Orthorhombic HfAgInSn from first principles

This crystal was modelled from ZrAgInSn (Pmmm) by replacing Zr by Hf.

r2SCAN: meta-GGA DFT (our DFT code), gave the structure
PBEsol: plane-wave DFT (our DFT code), relaxed for itself

Computing times, on virtual CPUs of a shared AMD EPYC server
Method | k-points | One run
r2SCAN (our DFT code) | 9×9×8 | 53 s on 1 CPU
PBEsol (our DFT code) | 9×9×8 | 33 s on 1 CPU
r2SCAN+SOC (our DFT code) | 9×9×8 | 71 s on 2 CPUs
OFR2 (VASP) | 9×9×8 | not given
HSE06 (our DFT code) | 7×7×7 | 42 s on 4 CPUs
One run is the wall time to compute the 4-atom cell from scratch, at fixed geometry with those k-points, plus any analysis of its bands, orbitals and charges, which differs between methods.

The plasma energy is the unscreened one, from the bands' slopes on the Fermi surface, which was sampled on a fine grid of its own, and not on the k-mesh. It is not the plasmon's energy, which is shifted by transitions between bands. Among metals that have been measured, Drude fits to optical data mostly come within 10% of such values for simple and noble metals. They are up to about 40% lower for transition metals and their compounds, and lower still for strongly correlated ones. The mean over directions is a root mean square. Spin-orbit coupling can matter with Hf: in tests on metals with 5d elements, it lowered the plasma energy by 5% typically and 17% at most. The resistivity is only the part that phonons cause in a perfect, ordered crystal, by the Boltzmann equation with harmonic phonons and no thermal expansion. In tests, half of 74 compounds measured 1.1 to 2 times r2SCAN's value, or 1.2 to 2.1 times PBEsol's, in part from their defects. A quarter measured more, carbides often several times as much, and a few about a third less than was computed. Spin-orbit coupling is left out, and can matter with Hf: in tests with Ta, W, Re, Ir and Pt, leaving it out put the resistivity 4 to 36% low. The mean over directions is the inverse of the mean conductivity, and is near a polycrystal's value.

Property | r2SCAN | PBEsol
Formation energy (eV/atom) | −0.131 | −0.187
Volume per atom (Å³) | 20.72 | 20.20
Resistivity from phonons at 300 K (mean over directions), in μΩ cm | 16.6 | 15.6
Drude plasma energy (mean over directions), in eV | 5.61 | 5.67

It has no band gap in r2SCAN. It has none in HSE06 either.

At 0 K, r2SCAN finds no imaginary vibration in a supercell of 108 atoms, though the machine-learned potential PET-OMAD-S finds it unstable, with imaginary vibration in a supercell of 32 atoms (down to 29i cm⁻¹).

The crystal is orthorhombic (Pmmm). Its primitive cell in fractional coordinates:
a, b, c = 4.155, 4.373, 4.56 Å; α, β, γ = 90°, 90°, 90°
Hf 0 0 0
Ag 0 0.5 0.5
In 0.5 0 0.5
Sn 0.5 0.5 0